TiHfCSi (R3m)

This crystal was modelled from TiHfCN (R3m; itself made from HfC by substitution) by replacing N by Si.

How was it computed?
PBEsol: plane-wave DFT (VASP), gave the structure
SevenNet-l3i5: machine-learned potential, relaxed for itself

Computing times, on virtual CPUs of a shared server
Method | k-points | One run
PBEsol (VASP) | 13×13×13 | 3.2 min on 1 CPU
TPSS (VASP) | 13×13×13 | 5.9 min on 2 CPUs
SevenNet-l3i5 | n/a | under 1 s on 1 CPU
One run is the wall time to compute the 4-atom cell from scratch, at fixed geometry with those k-points, plus any analysis of its bands, orbitals and charges, which differs between methods.

The cell's proportions changed by 28% as it relaxed. A machine-learned potential finds that this structure, once disturbed, distorts and gains at least 18 meV per atom. The formation energy's elemental references include diamond-cubic C. The plasma energy is the unscreened one, from the bands' slopes on the Fermi surface, which was sampled on a fine grid of its own, and not on the k-mesh. It is not the plasmon's energy, which is shifted by transitions between bands. Among metals that have been measured, Drude fits to optical data mostly come within 10% of such values for simple and noble metals. They are up to about 40% lower for transition metals and their compounds, and lower still for strongly correlated ones. The mean over directions is a root mean square. Spin-orbit coupling can matter with Hf: in tests on metals with 5d elements, it lowered the plasma energy by 5% typically and 17% at most. The product ρλ of resistivity and mean free path follows from the Fermi surface alone, which was sampled on a fine grid of its own, and not on the k-mesh. It assumes one mean free path λ for all electrons, and gives neither ρ nor λ by itself. The smaller it is, the less resistivity a thin film's or wire's surfaces add. As a guide to real films it is rough: among metals that have been measured, fits to resistivity against thickness match it for some, and are larger for most, at times tenfold. The mean over directions is a harmonic one. Spin-orbit coupling can matter with Hf: in tests on W and Pt, it raised ρλ by 10 to 25%.

Where are the atoms?
data_TiHfCSi
_symmetry_space_group_name_H-M 'R3m'
_symmetry_Int_Tables_number 160
_cell_length_a 3.142
_cell_length_b 3.142
_cell_length_c 19.685
_cell_angle_alpha 90
_cell_angle_beta 90
_cell_angle_gamma 120
loop_
_atom_site_label
_atom_site_fract_x
_atom_site_fract_y
_atom_site_fract_z
C1 0 0 0.7543
Si1 0 0 0.2458
Ti1 0 0 0.4781
Hf1 0 0 0.0218

What is known of its stability?
At 0 K, PBEsol finds no imaginary vibration at the zone centre.

What does the calculation predict?
Property | PBEsol | SevenNet-l3i5
Formation energy (eV/atom) | −0.765 | −0.827
Volume per atom (Å³) | 14.02 | 14.35
Drude plasma energy (mean over directions), in eV | 4.67 | n/a
Resistivity times mean free path, ρλ (mean over directions), in 10⁻¹⁶ Ω m² | 13.1 | n/a

It has no band gap in PBEsol, and the states at the Fermi level are mainly Ti d and Hf d.